Crystal record: Zn2LaS3 (P-3m1)

Zn2LaS3 was modelled from Ca2LaS3 (P-3m1) by replacing Ca by Zn.

How was it computed?
We optimised the atoms and lattice with plane-wave r2SCAN, keeping the symmetry. For comparison we relaxed it with the hybrid HSE06, PBEsol and the machine-learned potential PET-OMat-S.

Computing times, on virtual CPUs of a shared AMD EPYC server
Method | k-points | One run
r2SCAN | 11×11×4 | 34 s on 1 CPU
PBEsol | 11×11×4 | 25 s on 1 CPU
r2SCAN+SOC | 11×11×4 | 59 s on 1 CPU
HSE06 | 9×9×3 | 45 s on 2 CPUs
PET-OMat-S | n/a | under 1 s on 1 CPU
One run is the wall time to compute the 6-atom cell from scratch, at fixed geometry with those k-points, plus any analysis of its bands, orbitals and charges, which differs between methods.

A machine-learned potential finds that this structure, once disturbed, distorts and gains at least 208 meV per atom. The formation energy's elemental references include the S8 molecule. HSE06 tends to make a metal's bands too wide and its moments too large, so a GGA is often nearer to measurement. The density of states is a broadened average over interpolated bands, and can be 20% or more from the value at the Fermi level itself.

Where are the atoms?
The crystal is trigonal (P-3m1). Its primitive cell in extended XYZ format, in Å:
6
Lattice="3.7304 0 0 -1.8652 3.2306 0 0 0 9.6272" pbc="T T T"
S 0 0 4.814
S 0 2.154 7.644
S 1.865 1.077 1.983
Zn 0 2.154 3.388
Zn 1.865 1.077 6.239
La 0 0 0

What does the calculation predict?
Property | Method and value
Formation energy (eV/atom) | r2SCAN gives −1.150, HSE06 gives −1.098, PBEsol gives −1.008, PET-OMat-S gives −0.954
Volume per atom (Å³) | r2SCAN gives 19.34, HSE06 gives 19.34, PBEsol gives 18.67, PET-OMat-S gives 21.30
Bulk modulus (GPa) | HSE06 gives 80, PBEsol gives 83
Density of states at E_F (states/eV per atom) | r2SCAN gives 0.32, HSE06 gives 0.27, PBEsol gives 0.32
Shear modulus (GPa) | HSE06 gives 33, PBEsol gives 34
Debye temperature from elasticity (K) | HSE06 gives 312, PBEsol gives 316

It has no band gap in r2SCAN, and the states at the Fermi level are mainly La d. It has none in HSE06 either.

What is known of its stability?
At 0 K, r2SCAN finds it unstable, with imaginary vibration at the zone centre (down to 38i cm⁻¹), though PBEsol finds no imaginary vibration at the zone centre.